Crystal record: KNa2Co2O4 (Fdd2)

The starting structure is that of K3Fe2O4 (Fddd), with Fe replaced by Co, and the K on one of its sites replaced by Na.

Method
VASP relaxed the atoms and the lattice in PBE+U, with PBE PAW potentials (O, Na_pv, K_sv, Co), a 520 eV cutoff, Gaussian smearing of 0.05 eV, U = 3.32 eV on Co d and 5×5×5 k-points along the computed cell's own vectors. r2SCAN was run once at that geometry, with no U, from the same starting spins. The spins are collinear and spin–orbit coupling is left out, so no moment has an orbital part. An atom's moment is the part within a sphere round it, so the atoms' moments needn't add up to the cell's. In a test, such moments on V to Ni lay typically 0.2 to 0.4 μB from measured ordered moments. In a test, a search of spin orders like the one below ended with antiparallel spins for three in four known antiferromagnets, and with parallel ones for seven in eight ferromagnets.

Computing times, on virtual CPUs of a shared server
Method | k-points | Work | Runs | Total CPU time
PBE+U (VASP) | 5×5×5 | 1 cell of 18 atoms, relaxed | 57 | 52 h
r2SCAN (VASP) | 5×5×5 | 1 cell of 18 atoms, fixed geometry | 1 | 48 min
A total includes any relaxation, mostly from another method's geometry, and further runs for band edges, spin states, other properties or references, whose cells and meshes can differ.

A machine-learned potential finds that the relaxed structure, once disturbed, distorts and gains about 12 meV per atom or more. The PBE+U formation energy is against the pure elements, each relaxed by the same method but with no U on Co. It includes the fitted corrections of Wang et al. (2021) that the Materials Project uses: −0.687 eV for each O and −1.638 eV for each Co. In a test on known compounds, such values lay typically 0.05 eV per atom from measured enthalpies, and over 0.18 in one case of ten. It doesn't show whether the crystal is stable against other compounds.

Results
Property | Method and value
Net spin moment of the 18-atom cell | PBE+U gives 2.00 μB, r2SCAN gives 2.00 μB
Formation energy | PBE+U gives −1.494 eV/atom
Volume | PBE+U gives 14.16 Å³ per atom

In PBE+U the state given has antiparallel spins that don't cancel, and a gap at the computed k-points. Its spins started with sizes of 4 μB on Co. The crystal was first relaxed from a start with parallel spins, and two other patterns of signs were then tried at that geometry. The lower lay 68 meV per atom of Co below the first state, so it was relaxed in its turn and is the one given. The first had parallel spins, with a net moment of 13.99 μB for this cell. An order that wasn't tried may lie lower. The relaxation kept the symmetry of the atoms and their starting spins. Any distortions of under 0.02 Å were then averaged out. The crystal started in the space group Fddd and ended in Fdd2. That change may belong to this one state at 0 K, and need not be seen in a sample.

Structure
The crystal is orthorhombic (Fdd2). Its 18-atom cell in extended XYZ format, in Å:
18
Lattice="5.4018 0 0 -2.7009 -5.5184 0 -2.7009 0 -8.5524" pbc="T T T"
O 2.032 -4.198 -2.161
O -0.128 -3.692 -0.124
O -1.223 -0.933 -4.4
O -1.478 -4.586 -4.4
O 2.829 -1.827 -0.124
O 0.669 -1.321 -2.161
O 2.019 -1.439 -6.437
O 0.682 -4.08 -6.437
Na 0 0 -6.554
Na -1.35 -2.759 -5.965
Na -1.35 -2.759 -2.277
Na 2.701 0 -1.689
K 1.35 -2.759 -4.261
K 2.701 0 -8.537
Co 1.35 -2.759 -7.581
Co 0 0 -3.305
Co 2.701 0 -5.28
Co 1.35 -2.759 -1.003

Spin moments in μB, in the same order of atoms:
PBE+U: 0.14 0.12 0.12 0.12 0.12 0.14 0.14 0.14 0.00 0.00 0.00 0.00 0.00 0.00 2.89 2.89 −2.48 −2.48
r2SCAN: 0.13 0.12 0.12 0.12 0.12 0.13 0.13 0.13 0.00 0.00 0.00 0.00 0.00 0.00 2.80 2.80 −2.35 −2.35